Crystal record: Sc6GeTe3S2 (C2)

Sc6GeTe3S2 was derived from Sc6GeS5 (C2/m) by replacing 60% of the S by Te in an ordered pattern.

Method
Our DFT code relaxed the cell in r2SCAN, with our DFT code's soft PAW datasets, plane waves to 500 eV, Gaussian smearing of 0.1 eV. A copy was also relaxed with the hybrid HSE06 (our DFT code) and PBEsol (our DFT code).

Computing times, on virtual CPUs of a shared AMD EPYC server
Method | k-points | One run
r2SCAN (our DFT code) | 6×6×6 | 3.2 min on 1 CPU
PBEsol (our DFT code) | 6×6×6 | 1.8 min on 1 CPU
MS0 (VASP) | 6×6×6 | not given
r2SCAN+SOC (our DFT code) | 6×6×6 | 3.5 min on 4 CPUs
HISS (our DFT code) | 6×6×6 | 76 s on 12 CPUs
HSE06 (our DFT code) | 6×6×6 | 2.6 min on 12 CPUs
One run is the wall time to compute the 12-atom cell from scratch, at fixed geometry with those k-points, plus any analysis of its bands, orbitals and charges, which differs between methods.

The formation energy's elemental references include the S8 molecule. HSE06 tends to make a metal's bands too wide and its moments too large, so a GGA is often nearer to measurement. The density of states is a broadened average over interpolated bands, and can be 20% or more from the value at the Fermi level itself.

Structure
The crystal is monoclinic (C2). Its primitive cell in fractional coordinates:
a, b, c = 6.908, 6.908, 6.854 Å; α, β, γ = 99.83°, 99.83°, 120.14°
S 0.5024 0.4976 0.5
S 0.1718 0.8282 0.5
Te 0.6732 0.3268 0
Te 0.3334 0.6666 0
Te 0.8224 0.1776 0.5
Sc 0.2337 0.2114 0.7388
Sc 0.7886 0.7663 0.2612
Sc 0.9132 0.6303 0.7364
Sc 0.1178 0.4191 0.2698
Sc 0.3697 0.0868 0.2636
Sc 0.5809 0.8822 0.7302
Ge 0.993 0.007 0

Stability
At 0 K, PBEsol finds no imaginary vibration at the zone centre. Its r2SCAN energy of mixing from Sc6GeS5 and Sc6GeTe5 in the C2/m structure is +54 meV/atom.

Properties
Formation energy (eV/atom): r2SCAN gives −1.522, HSE06 gives −1.470, PBEsol gives −1.402
Volume per atom (Å³): r2SCAN gives 22.15, HSE06 gives 21.88, PBEsol gives 21.21
Bulk modulus (GPa): r2SCAN gives 74, PBEsol gives 79
Density of states within 0.4 eV of E_F (states/eV per atom): r2SCAN gives 0.49, HSE06 gives 0.38, PBEsol gives 0.48

It has no band gap in r2SCAN, and the states at the Fermi level are mainly Sc d. It has none in HISS or HSE06 either.